Relaxed structures: IrCu2Al9

In IrCu2Al9, one Al atom in 36 (site 4 of 4) was replaced by Si, Zn or Sn. All runs used one cell of 48 atoms, in which the atoms and the lattice relaxed.

IrCu2Al9 (P4/mmm), relaxed in r2SCAN+SOC:
{"group": "P4/mmm", "cell": {"a": 3.872, "c": 11.641}, "sites": [["Al", "1c", 0.5, 0.5, 0], ["Al", "2e", 0, 0.5, 0.5], ["Al", "2h", 0.5, 0.5, 0.3302], ["Al", "4i", 0, 0.5, 0.1628], ["Cu", "2g", 0, 0, 0.33], ["Ir", "1a", 0, 0, 0]]}

IrCu2Al9 (P4/mmm), relaxed in HSE06:
{"group": "P4/mmm", "cell": {"a": 3.899, "c": 11.695}, "sites": [["Al", "1c", 0.5, 0.5, 0], ["Al", "2e", 0, 0.5, 0.5], ["Al", "2h", 0.5, 0.5, 0.3285], ["Al", "4i", 0, 0.5, 0.1606], ["Cu", "2g", 0, 0, 0.328], ["Ir", "1a", 0, 0, 0]]}

IrCu2Al9 (P4/mmm), relaxed in HISS:
{"group": "P4/mmm", "cell": {"a": 3.888, "c": 11.664}, "sites": [["Al", "1c", 0.5, 0.5, 0], ["Al", "2e", 0, 0.5, 0.5], ["Al", "2h", 0.5, 0.5, 0.3285], ["Al", "4i", 0, 0.5, 0.1602], ["Cu", "2g", 0, 0, 0.3281], ["Ir", "1a", 0, 0, 0]]}

Si substituting for Al (site 4 of 4) in IrCu2Al9 (P4/mmm), 1 in 36, relaxed in r2SCAN:
{"group": "I4mm", "cell": {"a": 7.745, "c": 23.213}, "sites": [["Al", "2a", 0, 0, 0.0852], ["Al", "2a", 0, 0, 0.2504], ["Al", "2a", 0, 0, 0.5839], ["Al", "2a", 0, 0, 0.7499], ["Al", "2a", 0, 0, 0.9153], ["Al", "4b", 0, 0.5, 0.0845], ["Al", "4b", 0, 0.5, 0.2501], ["Al", "4b", 0, 0.5, 0.4151], ["Al", "8d", 0, 0.2494, 0.4988], ["Al", "8d", 0, 0.2497, 0.3322], ["Al", "8d", 0, 0.2498, 0.6683], ["Al", "8d", 0, 0.2499, 0.0006], ["Al", "8d", 0, 0.2501, 0.1687], ["Al", "8d", 0, 0.2503, 0.8313], ["Cu", "8c", 0.2461, 0.2461, 0.9154], ["Cu", "8c", 0.2499, 0.2499, 0.0851], ["Ir", "8c", 0.2498, 0.2498, 0.2503], ["Si", "2a", 0, 0, 0.4127]]}

Si substituting for Al (site 4 of 4) in IrCu2Al9 (P4/mmm), 1 in 36, relaxed in PBEsol:
{"group": "I4mm", "cell": {"a": 7.746, "c": 23.235}, "sites": [["Al", "2a", 0, 0, 0.0853], ["Al", "2a", 0, 0, 0.2504], ["Al", "2a", 0, 0, 0.584], ["Al", "2a", 0, 0, 0.7498], ["Al", "2a", 0, 0, 0.9152], ["Al", "4b", 0, 0.5, 0.0846], ["Al", "4b", 0, 0.5, 0.2501], ["Al", "4b", 0, 0.5, 0.415], ["Al", "8d", 0, 0.2493, 0.4987], ["Al", "8d", 0, 0.2498, 0.6683], ["Al", "8d", 0, 0.2498, 0.3322], ["Al", "8d", 0, 0.25, 0.0007], ["Al", "8d", 0, 0.2501, 0.1687], ["Al", "8d", 0, 0.2502, 0.8313], ["Cu", "8c", 0.2465, 0.2465, 0.9153], ["Cu", "8c", 0.2499, 0.2499, 0.0853], ["Ir", "8c", 0.2498, 0.2498, 0.2503], ["Si", "2a", 0, 0, 0.4126]]}

Si substituting for Al (site 4 of 4) in IrCu2Al9 (P4/mmm), 1 in 36, relaxed in HSE06:
{"group": "I4mm", "cell": {"a": 7.794, "c": 23.343}, "sites": [["Al", "2a", 0, 0, 0.0845], ["Al", "2a", 0, 0, 0.2498], ["Al", "2a", 0, 0, 0.4146], ["Al", "2a", 0, 0, 0.5861], ["Al", "2a", 0, 0, 0.7504], ["Al", "4b", 0, 0.5, 0.0854], ["Al", "4b", 0, 0.5, 0.25], ["Al", "4b", 0, 0.5, 0.4142], ["Al", "8d", 0, 0.2495, 0.9985], ["Al", "8d", 0, 0.2496, 0.1694], ["Al", "8d", 0, 0.2499, 0.5009], ["Al", "8d", 0, 0.2501, 0.8309], ["Al", "8d", 0, 0.2502, 0.6699], ["Al", "8d", 0, 0.2503, 0.3302], ["Cu", "8c", 0.2459, 0.2459, 0.4148], ["Cu", "8c", 0.25, 0.25, 0.0861], ["Ir", "8c", 0.2498, 0.2498, 0.7504], ["Si", "2a", 0, 0, 0.9106]]}

Zn substituting for Al (site 4 of 4) in IrCu2Al9 (P4/mmm), 1 in 36, relaxed in r2SCAN:
{"group": "I4mm", "cell": {"a": 7.741, "c": 23.247}, "sites": [["Al", "2a", 0, 0, 0.0845], ["Al", "2a", 0, 0, 0.2502], ["Al", "2a", 0, 0, 0.4152], ["Al", "2a", 0, 0, 0.5845], ["Al", "2a", 0, 0, 0.7502], ["Al", "4b", 0, 0.5, 0.0846], ["Al", "4b", 0, 0.5, 0.2502], ["Al", "4b", 0, 0.5, 0.4152], ["Al", "8d", 0, 0.2486, 0.9986], ["Al", "8d", 0, 0.2495, 0.8324], ["Al", "8d", 0, 0.25, 0.6685], ["Al", "8d", 0, 0.25, 0.1687], ["Al", "8d", 0, 0.2503, 0.3316], ["Al", "8d", 0, 0.2507, 0.5], ["Cu", "8c", 0.2478, 0.2478, 0.4154], ["Cu", "8c", 0.249, 0.249, 0.0847], ["Ir", "8c", 0.2498, 0.2498, 0.7504], ["Zn", "2a", 0, 0, 0.9144]]}

Zn substituting for Al (site 4 of 4) in IrCu2Al9 (P4/mmm), 1 in 36, relaxed in PBEsol:
{"group": "I4mm", "cell": {"a": 7.744, "c": 23.249}, "sites": [["Al", "2a", 0, 0, 0.0847], ["Al", "2a", 0, 0, 0.2502], ["Al", "2a", 0, 0, 0.5844], ["Al", "2a", 0, 0, 0.7503], ["Al", "2a", 0, 0, 0.9152], ["Al", "4b", 0, 0.5, 0.0846], ["Al", "4b", 0, 0.5, 0.2503], ["Al", "4b", 0, 0.5, 0.4151], ["Al", "8d", 0, 0.2483, 0.4983], ["Al", "8d", 0, 0.2494, 0.3325], ["Al", "8d", 0, 0.25, 0.1685], ["Al", "8d", 0, 0.2501, 0.6686], ["Al", "8d", 0, 0.2503, 0.8317], ["Al", "8d", 0, 0.2507, 0.0001], ["Cu", "8c", 0.248, 0.248, 0.9153], ["Cu", "8c", 0.249, 0.249, 0.5848], ["Ir", "8c", 0.2498, 0.2498, 0.2504], ["Zn", "2a", 0, 0, 0.4142]]}

Zn substituting for Al (site 4 of 4) in IrCu2Al9 (P4/mmm), 1 in 36, relaxed in HSE06:
{"group": "I4mm", "cell": {"a": 7.798, "c": 23.352}, "sites": [["Al", "2a", 0, 0, 0.0852], ["Al", "2a", 0, 0, 0.2502], ["Al", "2a", 0, 0, 0.5853], ["Al", "2a", 0, 0, 0.7503], ["Al", "2a", 0, 0, 0.9144], ["Al", "4b", 0, 0.5, 0.0856], ["Al", "4b", 0, 0.5, 0.2501], ["Al", "4b", 0, 0.5, 0.4143], ["Al", "8d", 0, 0.2487, 0.4989], ["Al", "8d", 0, 0.25, 0.1696], ["Al", "8d", 0, 0.25, 0.3309], ["Al", "8d", 0, 0.2502, 0.6699], ["Al", "8d", 0, 0.2503, 0.8304], ["Al", "8d", 0, 0.2508, 0], ["Cu", "8c", 0.2484, 0.2484, 0.9145], ["Cu", "8c", 0.249, 0.249, 0.5857], ["Ir", "8c", 0.2499, 0.2499, 0.2504], ["Zn", "2a", 0, 0, 0.4136]]}

Sn substituting for Al (site 4 of 4) in IrCu2Al9 (P4/mmm), 1 in 36, relaxed in r2SCAN:
{"group": "I4mm", "cell": {"a": 7.779, "c": 23.398}, "sites": [["Al", "2a", 0, 0, 0.0853], ["Al", "2a", 0, 0, 0.2497], ["Al", "2a", 0, 0, 0.4146], ["Al", "2a", 0, 0, 0.5848], ["Al", "2a", 0, 0, 0.7498], ["Al", "4b", 0, 0.5, 0.0864], ["Al", "4b", 0, 0.5, 0.2485], ["Al", "4b", 0, 0.5, 0.4149], ["Al", "8d", 0, 0.2493, 0.1685], ["Al", "8d", 0, 0.2493, 0.5003], ["Al", "8d", 0, 0.2493, 0.6687], ["Al", "8d", 0, 0.2498, 0.3305], ["Al", "8d", 0, 0.2556, 0.8286], ["Al", "8d", 0, 0.2556, 0.0035], ["Cu", "8c", 0.2379, 0.2379, 0.4149], ["Cu", "8c", 0.2492, 0.2492, 0.5859], ["Ir", "8c", 0.2497, 0.2497, 0.2494], ["Sn", "2a", 0, 0, 0.915]]}

Sn substituting for Al (site 4 of 4) in IrCu2Al9 (P4/mmm), 1 in 36, relaxed in PBEsol:
{"group": "I4mm", "cell": {"a": 7.779, "c": 23.421}, "sites": [["Al", "2a", 0, 0, 0.0849], ["Al", "2a", 0, 0, 0.2498], ["Al", "2a", 0, 0, 0.5854], ["Al", "2a", 0, 0, 0.7497], ["Al", "2a", 0, 0, 0.9145], ["Al", "4b", 0, 0.5, 0.0865], ["Al", "4b", 0, 0.5, 0.2485], ["Al", "4b", 0, 0.5, 0.4148], ["Al", "8d", 0, 0.2493, 0.1687], ["Al", "8d", 0, 0.2493, 0.6685], ["Al", "8d", 0, 0.2493, 0.0003], ["Al", "8d", 0, 0.2498, 0.8306], ["Al", "8d", 0, 0.2554, 0.5034], ["Al", "8d", 0, 0.2556, 0.3286], ["Cu", "8c", 0.238, 0.238, 0.9149], ["Cu", "8c", 0.2493, 0.2493, 0.086], ["Ir", "8c", 0.2497, 0.2497, 0.7494], ["Sn", "2a", 0, 0, 0.4148]]}

Sn substituting for Al (site 4 of 4) in IrCu2Al9 (P4/mmm), 1 in 36, relaxed in r2SCAN+SOC:
{"group": "I4mm", "cell": {"a": 7.779, "c": 23.395}, "sites": [["Al", "2a", 0, 0, 0.0849], ["Al", "2a", 0, 0, 0.2498], ["Al", "2a", 0, 0, 0.5853], ["Al", "2a", 0, 0, 0.7497], ["Al", "2a", 0, 0, 0.9146], ["Al", "4b", 0, 0.5, 0.0865], ["Al", "4b", 0, 0.5, 0.2485], ["Al", "4b", 0, 0.5, 0.4149], ["Al", "8d", 0, 0.2493, 0.6685], ["Al", "8d", 0, 0.2493, 0.1687], ["Al", "8d", 0, 0.2493, 0.0003], ["Al", "8d", 0, 0.2498, 0.8305], ["Al", "8d", 0, 0.2556, 0.5035], ["Al", "8d", 0, 0.2556, 0.3286], ["Cu", "8c", 0.2379, 0.2379, 0.9149], ["Cu", "8c", 0.2491, 0.2491, 0.0859], ["Ir", "8c", 0.2498, 0.2498, 0.7494], ["Sn", "2a", 0, 0, 0.415]]}

Sn substituting for Al (site 4 of 4) in IrCu2Al9 (P4/mmm), 1 in 36, relaxed in HSE06:
{"group": "I4mm", "cell": {"a": 7.827, "c": 23.527}, "sites": [["Al", "2a", 0, 0, 0.0855], ["Al", "2a", 0, 0, 0.2499], ["Al", "2a", 0, 0, 0.586], ["Al", "2a", 0, 0, 0.7497], ["Al", "2a", 0, 0, 0.9137], ["Al", "4b", 0, 0.5, 0.0873], ["Al", "4b", 0, 0.5, 0.2485], ["Al", "4b", 0, 0.5, 0.414], ["Al", "8d", 0, 0.2492, 0.6696], ["Al", "8d", 0, 0.2493, 0.1698], ["Al", "8d", 0, 0.2493, 0.0002], ["Al", "8d", 0, 0.25, 0.8294], ["Al", "8d", 0, 0.2555, 0.5035], ["Al", "8d", 0, 0.2556, 0.3276], ["Cu", "8c", 0.2382, 0.2382, 0.9143], ["Cu", "8c", 0.2492, 0.2492, 0.0866], ["Ir", "8c", 0.2498, 0.2498, 0.7495], ["Sn", "2a", 0, 0, 0.4141]]}

Sn substituting for Al (site 4 of 4) in IrCu2Al9 (P4/mmm), 1 in 36, relaxed in HISS:
{"group": "I4mm", "cell": {"a": 7.805, "c": 23.453}, "sites": [["Al", "2a", 0, 0, 0.0855], ["Al", "2a", 0, 0, 0.2499], ["Al", "2a", 0, 0, 0.5859], ["Al", "2a", 0, 0, 0.7497], ["Al", "2a", 0, 0, 0.9137], ["Al", "4b", 0, 0.5, 0.0873], ["Al", "4b", 0, 0.5, 0.2485], ["Al", "4b", 0, 0.5, 0.414], ["Al", "8d", 0, 0.2492, 0.6697], ["Al", "8d", 0, 0.2493, 0.17], ["Al", "8d", 0, 0.2493, 0.0002], ["Al", "8d", 0, 0.25, 0.8292], ["Al", "8d", 0, 0.2555, 0.5034], ["Al", "8d", 0, 0.2555, 0.3275], ["Cu", "8c", 0.2388, 0.2388, 0.9143], ["Cu", "8c", 0.2492, 0.2492, 0.0866], ["Ir", "8c", 0.2499, 0.2499, 0.7495], ["Sn", "2a", 0, 0, 0.4139]]}
